Relaxed structures: Ag4TeO4S

In Ag4TeO4S, one S atom in 4 was replaced by Si, Ge or I. All runs used one cell of 40 atoms, in which the atoms and the lattice relaxed.

Ag4TeO4S (P213), relaxed in HISS:
{"group": "P2_13", "cell": {"a": 8.868}, "sites": [["Ag", "4a", 0.0099, 0.4901, 0.5099], ["Ag", "12b", 0.0192, 0.1159, 0.2935], ["O", "4a", 0.2269, 0.7269, 0.7731], ["O", "12b", 0.0344, 0.7257, 0.9641], ["S", "4a", 0.1323, 0.6323, 0.8677], ["Te", "4a", 0.1601, 0.8399, 0.3399]]}

Si substituting for S in Ag4TeO4S (P213), 1 in 4, relaxed in r2SCAN:
{"group": "R3", "cell": {"a": 12.502, "c": 14.714}, "sites": [["Ag", "3a", 0, 0, 0.0011], ["Ag", "9b", 0.0093, 0.6178, 0.5881], ["Ag", "9b", 0.0211, 0.509, 0.0023], ["Ag", "9b", 0.0666, 0.8227, 0.72], ["Ag", "9b", 0.1537, 0.0406, 0.155], ["Ag", "9b", 0.1769, 0.1428, 0.5392], ["O", "3a", 0, 0, 0.2666], ["O", "9b", 0.0573, 0.3654, 0.9144], ["O", "9b", 0.0605, 0.1738, 0.9014], ["O", "9b", 0.0685, 0.9277, 0.4185], ["O", "9b", 0.0838, 0.4151, 0.44], ["O", "9b", 0.163, 0.3602, 0.5732], ["S", "9b", 0.0946, 0.4198, 0.5411], ["Si", "3a", 0, 0, 0.3765], ["Te", "3a", 0, 0, 0.665], ["Te", "9b", 0.0569, 0.6001, 0.7705]]}

Si substituting for S in Ag4TeO4S (P213), 1 in 4, relaxed in PBEsol:
{"group": "R3", "cell": {"a": 12.372, "c": 14.565}, "sites": [["Ag", "3a", 0, 0, 0.002], ["Ag", "9b", 0.0072, 0.6176, 0.5854], ["Ag", "9b", 0.0206, 0.5107, 0.0027], ["Ag", "9b", 0.067, 0.8192, 0.7205], ["Ag", "9b", 0.1544, 0.0448, 0.1534], ["Ag", "9b", 0.1757, 0.1421, 0.5415], ["O", "3a", 0, 0, 0.266], ["O", "9b", 0.0604, 0.3696, 0.9136], ["O", "9b", 0.0638, 0.1746, 0.9026], ["O", "9b", 0.0707, 0.9276, 0.4201], ["O", "9b", 0.0845, 0.4169, 0.4381], ["O", "9b", 0.1623, 0.3598, 0.5743], ["S", "9b", 0.0935, 0.4203, 0.5411], ["Si", "3a", 0, 0, 0.3774], ["Te", "3a", 0, 0, 0.6687], ["Te", "9b", 0.0542, 0.5943, 0.7685]]}

Si substituting for S in Ag4TeO4S (P213), 1 in 4, relaxed in HISS:
{"group": "R3", "cell": {"a": 12.718, "c": 14.938}, "sites": [["Ag", "3a", 0, 0, 0.0014], ["Ag", "9b", 0.018, 0.6157, 0.6009], ["Ag", "9b", 0.0219, 0.5067, 0.0018], ["Ag", "9b", 0.0693, 0.838, 0.7141], ["Ag", "9b", 0.1487, 0.0228, 0.1605], ["Ag", "9b", 0.1779, 0.6941, 0.1962], ["O", "3a", 0, 0, 0.264], ["O", "9b", 0.0372, 0.3607, 0.9014], ["O", "9b", 0.0514, 0.1804, 0.9165], ["O", "9b", 0.0527, 0.9152, 0.4099], ["O", "9b", 0.1105, 0.4317, 0.4443], ["O", "9b", 0.1669, 0.3566, 0.5724], ["S", "9b", 0.101, 0.4163, 0.5425], ["Si", "3a", 0, 0, 0.3718], ["Te", "3a", 0, 0, 0.6383], ["Te", "9b", 0.0353, 0.7729, 0.1142]]}

Ge substituting for S in Ag4TeO4S (P213), 1 in 4, relaxed in r2SCAN:
{"group": "R3", "cell": {"a": 12.522, "c": 14.79}, "sites": [["Ag", "3a", 0, 0, 0.9981], ["Ag", "9b", 0.0067, 0.6176, 0.5906], ["Ag", "9b", 0.0166, 0.5041, 0.0023], ["Ag", "9b", 0.0664, 0.8226, 0.7199], ["Ag", "9b", 0.1556, 0.0396, 0.1488], ["Ag", "9b", 0.1755, 0.1433, 0.5398], ["Ge", "3a", 0, 0, 0.3743], ["O", "3a", 0, 0, 0.257], ["O", "9b", 0.0592, 0.3662, 0.9141], ["O", "9b", 0.0644, 0.1758, 0.9021], ["O", "9b", 0.0704, 0.1496, 0.4218], ["O", "9b", 0.0842, 0.4175, 0.4411], ["O", "9b", 0.1634, 0.3637, 0.5744], ["S", "9b", 0.0943, 0.4218, 0.5419], ["Te", "3a", 0, 0, 0.665], ["Te", "9b", 0.0558, 0.6006, 0.7717]]}

Ge substituting for S in Ag4TeO4S (P213), 1 in 4, relaxed in PBEsol:
{"group": "R3", "cell": {"a": 12.384, "c": 14.642}, "sites": [["Ag", "3a", 0, 0, 0.9988], ["Ag", "9b", 0.0035, 0.6167, 0.5877], ["Ag", "9b", 0.0162, 0.5056, 0.0032], ["Ag", "9b", 0.0672, 0.8185, 0.7201], ["Ag", "9b", 0.1566, 0.0443, 0.1472], ["Ag", "9b", 0.1742, 0.1419, 0.5421], ["Ge", "3a", 0, 0, 0.375], ["O", "3a", 0, 0, 0.2561], ["O", "9b", 0.0011, 0.2483, 0.7726], ["O", "9b", 0.0621, 0.3703, 0.9132], ["O", "9b", 0.0679, 0.1766, 0.9034], ["O", "9b", 0.0691, 0.1517, 0.4241], ["O", "9b", 0.1631, 0.3634, 0.5753], ["S", "9b", 0.0932, 0.4223, 0.5419], ["Te", "3a", 0, 0, 0.6694], ["Te", "9b", 0.0525, 0.5937, 0.7695]]}

I substituting for S in Ag4TeO4S (P213), 1 in 4, spin-polarized, relaxed in r2SCAN:
40
Lattice="8.6338 -0.0668 -0.0052 -0.0662 8.8716 0.1043 -0.005 0.1047 8.8658" pbc="T T T"
Ag 4.945 1.885 0.061
Ag 4.26 4.593 0.192
Ag 0.909 2.526 0.304
O 6.147 8.653 0.286
O 4.462 6.93 0.367
Ag 2.446 0.143 0.959
S 5.388 7.75 1.209
O 3.174 2.42 1.499
Te 7.106 2.866 1.598
Ag 8.327 5.279 2.003
O 6.294 6.901 1.986
O 4.558 8.602 2.106
Ag 8.625 0.712 2.484
O 3.959 4.748 2.616
Te 1.388 7.332 3.002
I 2.95 3.33 3.19
Ag 6.094 4.456 3.736
O 4.289 2.465 4.094
Ag 7.583 6.97 4.301
Ag 4.392 0.156 4.374
O 6.762 0.37 4.444
O 8.563 1.959 4.718
Ag 0.13 4.493 4.698
Ag 3.464 6.388 4.68
O 2.464 4.32 4.807
Ag 1.711 8.587 5.43
S 7.55 1.151 5.461
Te 5.776 5.936 6.127
O 8.271 0.149 6.309
O 6.67 1.997 6.266
Ag 4.205 3.64 6.389
O 0.211 4.692 7.064
O 1.817 6.528 7.06
Ag 4.098 7.978 7.072
Te 2.729 1.45 7.28
Ag 6.739 3.965 7.903
S 0.992 5.658 7.902
O 0.026 6.463 8.71
O 1.838 4.856 8.837
Ag 8.489 8.806 8.759

I substituting for S in Ag4TeO4S (P213), 1 in 4, spin-polarized, relaxed in PBEsol (doubtful):
40
Lattice="8.5527 -0.0787 -0.0159 -0.0789 8.7448 0.0931 -0.0162 0.093 8.7747" pbc="T T T"
Ag 4.221 4.46 0.232
O 4.426 6.781 0.285
O 6.091 8.544 0.25
Ag 0.887 2.53 0.384
Ag 2.441 0.175 0.934
S 5.327 7.613 1.161
O 3.148 2.418 1.437
Te 6.986 2.753 1.593
O 6.238 6.77 1.947
Ag 8.237 5.121 1.964
O 4.463 8.448 2.057
Ag 0.061 0.749 2.493
O 3.898 4.708 2.618
Te 1.406 7.169 2.91
I 2.892 3.253 3.18
Ag 6.023 4.389 3.705
O 4.284 2.417 4.077
Ag 7.55 6.85 4.217
Ag 4.314 0.146 4.322
O 6.669 0.297 4.395
O 8.48 1.903 4.616
Ag 0.13 4.416 4.618
Ag 3.442 6.281 4.637
O 2.42 4.26 4.824
Ag 1.655 8.44 5.303
S 7.468 1.103 5.396
Te 5.735 5.866 6.058
O 6.599 1.97 6.196
O 8.21 0.113 6.255
Ag 4.152 3.61 6.342
O 0.129 4.644 6.959
O 1.755 6.481 6.973
Ag 4.014 7.876 6.975
Te 2.631 1.436 7.168
S 0.94 5.591 7.81
Ag 6.658 3.934 7.863
Ag 4.885 1.907 8.691
O 1.804 4.759 8.715
O -0.017 6.383 8.661
Ag 8.408 8.703 8.68

I substituting for S in Ag4TeO4S (P213), 1 in 4, spin-polarized, relaxed in HSE06:
40
Lattice="8.8097 -0.0059 0.034 -0.0035 9.0006 0.1137 0.0361 0.1148 8.9607" pbc="T T T"
Ag 5.146 1.967 0.14
Ag 4.334 4.727 0.125
Ag 0.991 2.556 0.228
O 4.839 7.039 0.336
O 6.371 8.88 0.563
Ag 2.485 0.108 1.023
S 5.591 7.863 1.316
O 3.248 2.402 1.561
Te 7.374 3.083 1.561
Ag 8.6 5.52 2.05
O 6.479 7.028 2.122
O 4.617 8.567 2.182
Ag 8.79 0.91 2.576
O 4.097 4.762 2.583
I 3.094 3.386 3.189
Te 1.37 7.568 3.158
Ag 6.263 4.649 3.647
O 4.337 2.498 4.153
Ag 4.517 0.148 4.422
Ag 7.754 7.152 4.473
O 6.881 0.395 4.718
O 2.443 4.371 4.683
Ag 0.099 4.527 4.748
Ag 3.455 6.48 4.738
O 8.609 2.07 4.781
S 7.697 1.252 5.625
Ag 1.844 8.807 5.591
Te 5.826 5.952 6.088
Ag 4.444 3.543 6.428
O 8.524 0.348 6.47
O 6.845 2.098 6.45
O 0.255 4.921 7.115
O 1.979 6.623 7.11
Ag 4.289 8.05 7.177
Te 2.952 1.432 7.466
S 1.138 5.776 7.949
Ag 6.956 4.208 7.997
O 1.974 4.884 8.796
O 0.287 6.609 8.838
Ag 8.729 8.995 8.926

I substituting for S in Ag4TeO4S (P213), 1 in 4, spin-polarized, relaxed in HISS:
40
Lattice="8.8012 0.0101 0.0546 0.0132 8.9868 0.1208 0.0575 0.122 8.952" pbc="T T T"
Ag 4.341 4.733 0.14
Ag 5.195 1.949 0.152
Ag 1.024 2.564 0.202
O 4.892 7.026 0.38
O 6.416 8.852 0.623
Ag 2.508 0.095 1.04
S 5.625 7.847 1.357
O 3.214 2.392 1.6
Te 7.403 3.129 1.553
Ag 8.628 5.573 2.059
O 6.496 7.015 2.172
O 4.653 8.55 2.207
Ag 8.773 0.961 2.601
O 4.075 4.739 2.582
I 3.079 3.387 3.191
Te 1.371 7.599 3.19
Ag 6.248 4.698 3.59
O 4.286 2.501 4.164
Ag 4.526 0.16 4.411
Ag 7.742 7.192 4.504
O 2.379 4.364 4.633
Ag 3.433 6.465 4.749
O 6.86 0.437 4.766
O 8.576 2.098 4.809
Ag 0.048 4.509 4.779
Ag 1.859 8.812 5.63
S 7.682 1.286 5.654
Te 5.825 5.922 6.064
Ag 4.521 3.474 6.424
O 8.507 0.393 6.49
O 6.846 2.132 6.483
O 0.316 4.937 7.113
O 2.037 6.617 7.088
Ag 4.329 8.004 7.201
Te 3.002 1.408 7.482
S 1.201 5.782 7.932
Ag 7.001 4.245 7.986
O 2.035 4.898 8.769
O 0.372 6.62 8.815
Ag 8.765 8.99 8.925
